Relaxed structures: Sr2GeO4

In Sr2GeO4, one Ge atom in 4 was replaced by Fe or Nb. All runs used one cell of 28 atoms, in which the atoms and the lattice relaxed.

Fe substituting for Ge in Sr2GeO4 (P21/c), 1 in 4, spin-polarized, relaxed in r2SCAN (VASP):
28
Lattice="5.8936 -0.014 0.031 -0.0171 7.2529 -0.0582 0.8694 -0.0819 9.8083" pbc="T T T"
Sr 1.394 1.097 0.678
O 3.923 1.25 0.755
O 1.256 3.519 0.776
Fe 1.616 5.235 0.786
O 5.972 6.01 1.256
O 3.099 5.394 1.761
Sr 4.803 3.572 1.95
Sr 4.457 7.205 2.898
O 0.36 1.77 3.042
O 3.214 2.361 3.562
Ge 1.744 1.52 4.098
Sr 1.97 4.673 4.14
O 5.331 4.813 4.132
O 2.074 7.071 4.208
O 4.693 0.063 5.538
Sr 4.791 2.459 5.603
O 1.428 2.319 5.657
Ge 5.01 5.62 5.684
O 3.534 4.797 6.241
O 6.385 5.346 6.75
Sr 2.27 -0.038 6.865
Sr 1.954 3.594 7.839
O 3.723 1.762 7.943
O 6.585 1.102 8.471
Ge 5.12 1.948 8.999
Sr 5.305 6.025 9.105
O 2.816 6.059 9.066
O 5.509 3.637 9.162

Fe substituting for Ge in Sr2GeO4 (P21/c), 1 in 4, spin-polarized, relaxed in PBEsol (VASP):
28
Lattice="5.872 -0.0168 0.0431 -0.0206 7.2173 -0.0611 0.8867 -0.0864 9.7434" pbc="T T T"
Sr 1.384 1.085 0.67
O 3.891 1.235 0.771
O 1.249 3.497 0.778
Fe 1.61 5.209 0.78
O 5.941 5.977 1.25
O 3.1 5.354 1.747
Sr 4.797 3.55 1.943
Sr 4.436 7.165 2.881
O 0.36 1.748 3.006
O 3.219 2.357 3.548
Ge 1.743 1.508 4.074
Sr 1.972 4.646 4.111
O 5.334 4.776 4.104
O 2.083 7.023 4.185
O 4.684 0.073 5.499
O 1.415 2.315 5.631
Sr 4.778 2.45 5.567
Ge 5.003 5.593 5.653
O 3.517 4.768 6.201
O 6.375 5.323 6.732
Sr 2.28 -0.043 6.824
Sr 1.953 3.574 7.79
O 3.717 1.76 7.884
O 6.586 1.071 8.434
Ge 5.117 1.927 8.947
O 2.835 6.04 9.008
O 5.527 3.615 9.114
Sr 5.299 5.984 9.064

Nb substituting for Ge in Sr2GeO4 (P21/c), 1 in 4, spin-polarized, relaxed in r2SCAN (VASP):
28
Lattice="5.8714 0.0662 0.0285 0.0813 7.2336 0.0469 0.8604 0.0738 10.0533" pbc="T T T"
O 1.008 3.403 0.382
Sr 1.315 1.028 0.609
O 3.899 1.145 0.718
Nb 1.915 5.001 0.819
O 0.265 6.029 1.358
Sr 4.987 3.727 2.153
O 3.146 5.403 2.188
O 0.545 1.812 3.034
Sr 4.66 7.279 3.081
O 3.37 2.437 3.681
Ge 1.874 1.612 4.169
Sr 2.109 4.779 4.397
O 5.474 4.939 4.404
O 2.23 7.153 4.506
O 4.723 0.207 5.675
O 1.519 2.436 5.72
Sr 4.879 2.551 5.828
Ge 5.091 5.744 5.942
O 3.618 4.897 6.447
Sr 2.245 0.132 7.025
O 6.388 5.518 7.119
Sr 2.046 3.688 7.935
O 3.7 1.884 8.14
O 6.456 1.683 8.603
Ge 4.946 2.26 9.339
O 2.778 6.232 9.276
Sr 5.468 6.298 9.402
O 4.731 3.952 9.85

Nb substituting for Ge in Sr2GeO4 (P21/c), 1 in 4, spin-polarized, relaxed in PBEsol (VASP):
28
Lattice="5.8375 0.0697 0.031 0.0856 7.2031 0.047 0.86 0.0744 10.0049" pbc="T T T"
O 1.014 3.392 0.383
Sr 1.308 1.028 0.606
O 3.863 1.127 0.724
Nb 1.914 4.987 0.808
O 0.277 5.996 1.344
Sr 4.965 3.72 2.149
O 3.123 5.373 2.192
O 0.533 1.786 2.997
Sr 4.631 7.249 3.067
O 3.363 2.433 3.666
Ge 1.861 1.602 4.144
Sr 2.101 4.755 4.38
O 5.454 4.915 4.374
O 2.227 7.111 4.49
O 4.691 0.219 5.637
O 1.499 2.429 5.698
Sr 4.845 2.544 5.793
Ge 5.069 5.724 5.915
O 3.594 4.87 6.42
Sr 2.238 0.135 6.988
O 6.368 5.513 7.103
Sr 2.036 3.666 7.894
O 3.687 1.885 8.084
O 6.444 1.673 8.58
O 2.795 6.212 9.237
Ge 4.923 2.263 9.303
Sr 5.448 6.288 9.358
O 4.693 3.964 9.827
